Relaxed structures: InAl7P3As5

One point defect at a time was put into InAl7P3As5: P vacancy (next to 2 Al and 2 In); As vacancy (site 3 of 5). The perfect cell has 48 atoms. Its lattice was held, and the atoms relaxed.

InAl7P3As5 (Cm), relaxed in r2SCAN:
{"group": "Cm", "cell": {"a": 17.444, "b": 3.998, "c": 13.258, "beta": 128.58}, "sites": [["Al", "2a", 0.0009, 0, 0.0026], ["Al", "2a", 0.0031, 0.5, 0.5014], ["Al", "2a", 0.1263, 0, 0.3699], ["Al", "2a", 0.2471, 0, 0.7455], ["Al", "2a", 0.2477, 0.5, 0.253], ["Al", "2a", 0.3759, 0.5, 0.6282], ["Al", "2a", 0.377, 0, 0.1283], ["As", "2a", 0.0345, 0.5, 0.3442], ["As", "2a", 0.2806, 0, 0.5911], ["As", "2a", 0.2869, 0.5, 0.105], ["As", "2a", 0.4045, 0, 0.9679], ["As", "2a", 0.4083, 0.5, 0.4722], ["In", "2a", 0.1218, 0.5, 0.8705], ["P", "2a", 0.0218, 0, 0.8424], ["P", "2a", 0.156, 0, 0.2167], ["P", "2a", 0.1576, 0.5, 0.7112]]}

InAl7P3As5 (Cm), relaxed in PBEsol:
{"group": "Cm", "cell": {"a": 17.393, "b": 3.997, "c": 13.242, "beta": 128.56}, "sites": [["Al", "2a", 0.0012, 0, 0.0027], ["Al", "2a", 0.0032, 0.5, 0.5015], ["Al", "2a", 0.1264, 0, 0.3695], ["Al", "2a", 0.2467, 0, 0.7454], ["Al", "2a", 0.2475, 0.5, 0.2531], ["Al", "2a", 0.3761, 0.5, 0.6287], ["Al", "2a", 0.3769, 0, 0.128], ["As", "2a", 0.0346, 0.5, 0.3443], ["As", "2a", 0.2806, 0, 0.5911], ["As", "2a", 0.2865, 0.5, 0.1047], ["As", "2a", 0.4045, 0, 0.9676], ["As", "2a", 0.4083, 0.5, 0.4723], ["In", "2a", 0.1217, 0.5, 0.8704], ["P", "2a", 0.0223, 0, 0.8427], ["P", "2a", 0.1561, 0, 0.2165], ["P", "2a", 0.1575, 0.5, 0.7116]]}

A neutral P vacancy (next to 2 Al and 2 In) in InAl7P3As5 (Cm), 48-atom cell, spin-polarized, relaxed in r2SCAN:
47
Lattice="8.7221 5.9977 -0.002 -8.7221 5.9977 0.002 0.4566 -5.9977 10.364" pbc="T T T"
As 1.388 1.956 0.341
As 1.388 6.041 0.341
As 1.414 9.996 0.331
In 5.505 3.998 1.313
In -2.918 2.283 1.578
In -2.918 5.714 1.578
P 7.019 6 1.632
P -1.703 7.995 1.634
Al 2.306 2 2.657
Al -6.407 3.998 2.653
Al 2.306 5.997 2.657
P -5.131 1.999 2.976
P 3.581 3.998 2.988
P -5.131 5.998 2.976
Al -1.2 3.998 3.598
Al -0.907 -0.005 3.848
Al -0.907 8.002 3.848
As 0.353 2.077 4.156
As 0.353 5.92 4.156
As 0.455 -1.999 4.257
Al 4.491 0.016 5.161
Al -4.231 1.983 5.163
Al 4.545 3.998 5.169
As -2.838 3.998 5.445
As -2.773 0.006 5.478
As 5.949 1.993 5.476
Al 1.348 -1.999 6.53
Al 1.258 2.047 6.477
Al 1.258 5.95 6.477
As 2.674 0.055 6.821
As -6.048 1.944 6.823
As 2.708 3.998 6.811
Al -1.805 3.998 7.709
Al -1.815 0.029 7.766
Al 6.907 1.97 7.764
P -0.505 -1.999 8.075
P -0.495 2.017 8.1
P -0.495 5.98 8.1
Al 3.707 0.072 9.056
Al -5.015 1.927 9.058
Al 3.71 3.998 9.059
As 5.002 -1.999 9.243
As -3.588 -0.045 9.452
As 5.134 2.044 9.45
Al 0.76 -1.999 10.035
Al 0.421 2.044 10.331
Al 0.421 5.953 10.331

A neutral P vacancy (next to 2 Al and 2 In) in InAl7P3As5 (Cm), 48-atom cell, spin-polarized, relaxed in PBEsol:
47
Lattice="8.6967 5.995 -0.006 -8.6967 5.995 0.006 0.4506 -5.995 10.3545" pbc="T T T"
As 1.375 1.953 0.349
As 1.375 6.04 0.349
As 1.412 9.992 0.334
In 5.484 3.997 1.3
In -2.893 2.289 1.577
In -2.893 5.705 1.577
P 6.99 5.997 1.626
P -1.707 7.991 1.632
Al 2.306 1.995 2.655
Al -6.381 3.997 2.658
Al 2.306 5.998 2.655
P -5.1 2.001 2.964
P 3.575 3.997 2.977
P -5.1 5.992 2.964
Al -1.205 3.997 3.549
Al -0.9 -0.005 3.842
Al -0.9 7.999 3.842
As 0.347 2.086 4.145
As 0.347 5.907 4.145
As 0.46 -1.998 4.263
Al 4.478 0.013 5.152
Al -4.218 1.986 5.158
Al 4.532 3.997 5.157
As -2.82 3.997 5.426
As -2.766 0.008 5.472
As 5.931 1.99 5.466
Al 1.34 -1.998 6.548
Al 1.245 2.05 6.466
Al 1.245 5.943 6.466
As 2.662 0.061 6.813
As -6.035 1.938 6.819
As 2.7 3.997 6.803
Al -1.798 3.997 7.694
Al -1.816 0.03 7.76
Al 6.881 1.968 7.754
P -0.521 -1.998 8.076
P -0.499 2.016 8.093
P -0.499 5.977 8.093
Al 3.684 0.074 9.053
Al -5.013 1.924 9.059
Al 3.7 3.997 9.051
As 4.98 -1.998 9.224
As -3.575 -0.044 9.464
As 5.121 2.042 9.458
Al 0.697 -1.998 10.074
Al 0.412 2.046 10.321
Al 0.412 5.947 10.321

A neutral As vacancy (site 3 of 5) in InAl7P3As5 (Cm), 48-atom cell, spin-polarized, relaxed in r2SCAN:
47
Lattice="8.7221 5.9977 -0.002 -8.7221 5.9977 0.002 0.4566 -5.9977 10.364" pbc="T T T"
As 1.38 1.921 0.317
As 1.38 6.076 0.317
In -3.132 1.956 1.315
In -3.132 6.041 1.315
In 5.494 3.998 1.395
P -1.662 3.998 1.612
P 7.092 5.942 1.629
P -1.63 8.053 1.631
Al -6.233 3.998 2.332
Al 2.305 1.986 2.63
Al 2.305 6.011 2.63
P -5.085 1.975 2.958
P -5.085 6.022 2.958
P 3.548 3.998 3.054
Al -0.897 3.998 3.842
Al -0.861 -0.036 3.856
Al -0.861 8.033 3.856
As 0.589 -1.999 4.063
As 0.455 1.998 4.249
As 0.455 5.999 4.249
Al 4.551 0.01 5.152
Al -4.171 1.99 5.154
Al 4.486 3.998 5.28
As -2.759 -0.023 5.458
As 5.963 2.022 5.456
As -2.772 3.998 5.451
Al 1.348 -1.999 6.433
Al 1.306 2.023 6.555
Al 1.306 5.974 6.555
As 2.705 0.013 6.787
As -6.017 1.986 6.789
As 2.682 3.998 7.048
Al 6.899 2.04 7.748
Al -1.818 3.998 7.734
Al -1.823 -0.041 7.75
P -0.449 -1.999 8.061
P -0.531 1.991 8.094
P -0.531 6.006 8.094
Al 3.661 0.015 9.037
Al -5.061 1.985 9.039
As 5.02 -1.999 9.31
As -3.739 -0.047 9.309
As 4.983 2.046 9.307
Al 3.44 3.998 9.525
Al 0.466 -1.999 10.3
Al 0.435 2.127 10.271
Al 0.435 5.87 10.271

A neutral As vacancy (site 3 of 5) in InAl7P3As5 (Cm), 48-atom cell, spin-polarized, relaxed in PBEsol:
47
Lattice="8.6967 5.995 -0.006 -8.6967 5.995 0.006 0.4506 -5.995 10.3545" pbc="T T T"
As 1.375 1.919 0.317
As 1.375 6.075 0.317
In -3.116 1.949 1.303
In -3.116 6.044 1.303
In 5.484 3.997 1.402
P -1.663 3.997 1.603
P 7.082 5.935 1.615
P -1.615 8.053 1.621
Al -6.211 3.997 2.307
Al 2.305 1.985 2.626
Al 2.305 6.009 2.626
P -5.062 1.976 2.946
P -5.062 6.017 2.946
P 3.542 3.997 3.054
Al -0.855 -0.04 3.85
Al -0.895 3.997 3.831
Al -0.855 8.033 3.85
As 0.604 -1.998 4.042
As 0.455 1.997 4.246
As 0.455 5.996 4.246
Al 4.534 0.009 5.141
Al -4.162 1.989 5.147
Al 4.459 3.997 5.287
As 5.943 2.023 5.445
As -2.764 3.997 5.446
As -2.753 -0.025 5.451
Al 1.341 -1.998 6.42
Al 1.293 2.026 6.555
Al 1.293 5.968 6.555
As 2.693 0.015 6.779
As -6.004 1.983 6.785
As 2.668 3.997 7.071
Al -1.83 -0.048 7.749
Al 6.866 2.046 7.743
Al -1.813 3.997 7.73
P -0.451 -1.998 8.048
P -0.541 1.986 8.094
P -0.541 6.008 8.094
Al 3.65 0.015 9.03
Al -5.046 1.983 9.036
As 5.007 -1.998 9.31
As -3.755 -0.07 9.304
As 4.942 2.068 9.298
Al 3.355 3.997 9.569
Al 0.458 -1.998 10.284
Al 0.455 2.143 10.255
Al 0.455 5.85 10.255
